Relaxed structures: WMo6

Biaxial strain was applied to WMo6 in the (001) plane. Positive strain is tensile. Indices refer to the conventional cell of the ordered crystal (C2/m). On the cubic axes of the simpler crystal in which Mo and W aren't told apart, (001) is of the type {554}. The atoms and the rest of the lattice relaxed, so that the only stress is the imposed one.

WMo6 (C2/m), relaxed in r2SCAN (VASP):
{"group": "C2/m", "cell": {"a": 18.133, "b": 4.464, "c": 2.737, "beta": 95.74}, "sites": [["Mo", "4i", 0.0715, 0.5, 0.7121], ["Mo", "4i", 0.143, 0, 0.4283], ["Mo", "4i", 0.2144, 0.5, 0.1428], ["W", "2a", 0, 0, 0]]}

WMo6 (C2/m), -0.8% biaxial strain in the (001) plane, relaxed in r2SCAN (VASP):
{"group": "C2/m", "cell": {"a": 17.988, "b": 4.428, "c": 2.758, "beta": 95.7}, "sites": [["Mo", "4i", 0.0716, 0.5, 0.7122], ["Mo", "4i", 0.143, 0, 0.4283], ["Mo", "4i", 0.2144, 0.5, 0.1428], ["W", "2a", 0, 0, 0]]}

WMo6 (C2/m), -0.8% biaxial strain in the (001) plane, relaxed in PBEsol (VASP):
{"group": "C2/m", "cell": {"a": 17.865, "b": 4.4, "c": 2.738, "beta": 95.71}, "sites": [["Mo", "4i", 0.0716, 0.5, 0.7123], ["Mo", "4i", 0.1431, 0, 0.4284], ["Mo", "4i", 0.2144, 0.5, 0.1428], ["W", "2a", 0, 0, 0]]}

WMo6 (C2/m), +0.8% biaxial strain in the (001) plane, relaxed in r2SCAN (VASP):
{"group": "C2/m", "cell": {"a": 18.278, "b": 4.499, "c": 2.716, "beta": 95.81}, "sites": [["Mo", "4i", 0.0715, 0.5, 0.712], ["Mo", "4i", 0.143, 0, 0.4283], ["Mo", "4i", 0.2144, 0.5, 0.1428], ["W", "2a", 0, 0, 0]]}

WMo6 (C2/m), +0.8% biaxial strain in the (001) plane, relaxed in PBEsol (VASP):
{"group": "C2/m", "cell": {"a": 18.153, "b": 4.471, "c": 2.694, "beta": 95.86}, "sites": [["Mo", "4i", 0.0716, 0.5, 0.7123], ["Mo", "4i", 0.143, 0, 0.4285], ["Mo", "4i", 0.2144, 0.5, 0.1429], ["W", "2a", 0, 0, 0]]}

WMo6 (C2/m), +1.6% biaxial strain in the (001) plane, relaxed in r2SCAN (VASP):
{"group": "C2/m", "cell": {"a": 18.424, "b": 4.535, "c": 2.697, "beta": 95.91}, "sites": [["Mo", "4i", 0.0714, 0.5, 0.7119], ["Mo", "4i", 0.1429, 0, 0.4284], ["Mo", "4i", 0.2143, 0.5, 0.1428], ["W", "2a", 0, 0, 0]]}

WMo6 (C2/m), +1.6% biaxial strain in the (001) plane, relaxed in PBEsol (VASP):
{"group": "C2/m", "cell": {"a": 18.297, "b": 4.507, "c": 2.675, "beta": 95.96}, "sites": [["Mo", "4i", 0.0715, 0.5, 0.7122], ["Mo", "4i", 0.143, 0, 0.4286], ["Mo", "4i", 0.2144, 0.5, 0.1429], ["W", "2a", 0, 0, 0]]}

WMo6 (C2/m), +1.6% biaxial strain in the (001) plane, other dimensions held, relaxed in r2SCAN (VASP):
{"group": "C2/m", "cell": {"a": 18.424, "b": 4.535, "c": 2.737, "beta": 95.83}, "sites": [["Mo", "4i", 0.0714, 0.5, 0.7121], ["Mo", "4i", 0.1429, 0, 0.4282], ["Mo", "4i", 0.2144, 0.5, 0.1428], ["W", "2a", 0, 0, 0]]}

WMo6 (C2/m), +1.6% biaxial strain in the (001) plane, other dimensions held, relaxed in PBEsol (VASP):
{"group": "C2/m", "cell": {"a": 18.297, "b": 4.507, "c": 2.715, "beta": 95.86}, "sites": [["Mo", "4i", 0.0715, 0.5, 0.7124], ["Mo", "4i", 0.143, 0, 0.4284], ["Mo", "4i", 0.2144, 0.5, 0.1428], ["W", "2a", 0, 0, 0]]}
